Relaxed structures: AlCo3

Biaxial strain was applied to AlCo3 in the (001) plane. Positive strain is tensile. The atoms and the rest of the lattice relaxed, so that the only stress is the imposed one.

AlCo3 (Pm-3m), spin-polarized, relaxed in PBEsol (VASP):
{"group": "Pm-3m", "cell": {"a": 3.527}, "sites": [["Al", "1a", 0, 0, 0], ["Co", "3c", 0, 0.5, 0.5]]}

AlCo3 (Pm-3m), spin-polarized, relaxed in SCAN (GPAW):
{"group": "Pm-3m", "cell": {"a": 3.584}, "sites": [["Al", "1a", 0, 0, 0], ["Co", "3c", 0, 0.5, 0.5]]}

AlCo3 (Pm-3m), -1.5% biaxial strain in the (001) plane, spin-polarized, relaxed in PBEsol (VASP):
{"group": "P4/mmm", "cell": {"a": 3.474, "c": 3.617}, "sites": [["Al", "1a", 0, 0, 0], ["Co", "1c", 0.5, 0.5, 0], ["Co", "2e", 0, 0.5, 0.5]]}

AlCo3 (Pm-3m), -1.5% biaxial strain in the (001) plane, spin-polarized, relaxed in SCAN (GPAW):
{"group": "P4/mmm", "cell": {"a": 3.531, "c": 3.654}, "sites": [["Al", "1a", 0, 0, 0], ["Co", "1c", 0.5, 0.5, 0], ["Co", "2e", 0, 0.5, 0.5]]}

AlCo3 (Pm-3m), +1.5% biaxial strain in the (001) plane, spin-polarized, relaxed in PBEsol (VASP):
{"group": "P4/mmm", "cell": {"a": 3.58, "c": 3.428}, "sites": [["Al", "1a", 0, 0, 0], ["Co", "1c", 0.5, 0.5, 0], ["Co", "2e", 0, 0.5, 0.5]]}

AlCo3 (Pm-3m), +1.5% biaxial strain in the (001) plane, spin-polarized, relaxed in SCAN (GPAW):
{"group": "P4/mmm", "cell": {"a": 3.638, "c": 3.51}, "sites": [["Al", "1a", 0, 0, 0], ["Co", "1c", 0.5, 0.5, 0], ["Co", "2e", 0, 0.5, 0.5]]}

AlCo3 (Pm-3m), +3% biaxial strain in the (001) plane, spin-polarized, relaxed in PBEsol (VASP):
{"group": "P4/mmm", "cell": {"a": 3.633, "c": 3.319}, "sites": [["Al", "1a", 0, 0, 0], ["Co", "1c", 0.5, 0.5, 0], ["Co", "2e", 0, 0.5, 0.5]]}

AlCo3 (Pm-3m), +3% biaxial strain in the (001) plane, spin-polarized, relaxed in SCAN (GPAW):
{"group": "P4/mmm", "cell": {"a": 3.692, "c": 3.178}, "sites": [["Al", "1a", 0, 0, 0], ["Co", "1c", 0.5, 0.5, 0], ["Co", "2e", 0, 0.5, 0.5]]}

AlCo3 (Pm-3m), +3% biaxial strain in the (001) plane, other dimensions held, spin-polarized, relaxed in PBEsol (VASP):
{"group": "P4/mmm", "cell": {"a": 3.633, "c": 3.527}, "sites": [["Al", "1a", 0, 0, 0], ["Co", "1c", 0.5, 0.5, 0], ["Co", "2e", 0, 0.5, 0.5]]}

AlCo3 (Pm-3m), +3% biaxial strain in the (001) plane, other dimensions held, spin-polarized, relaxed in SCAN (GPAW):
{"group": "P4/mmm", "cell": {"a": 3.692, "c": 3.584}, "sites": [["Al", "1a", 0, 0, 0], ["Co", "1c", 0.5, 0.5, 0], ["Co", "2e", 0, 0.5, 0.5]]}
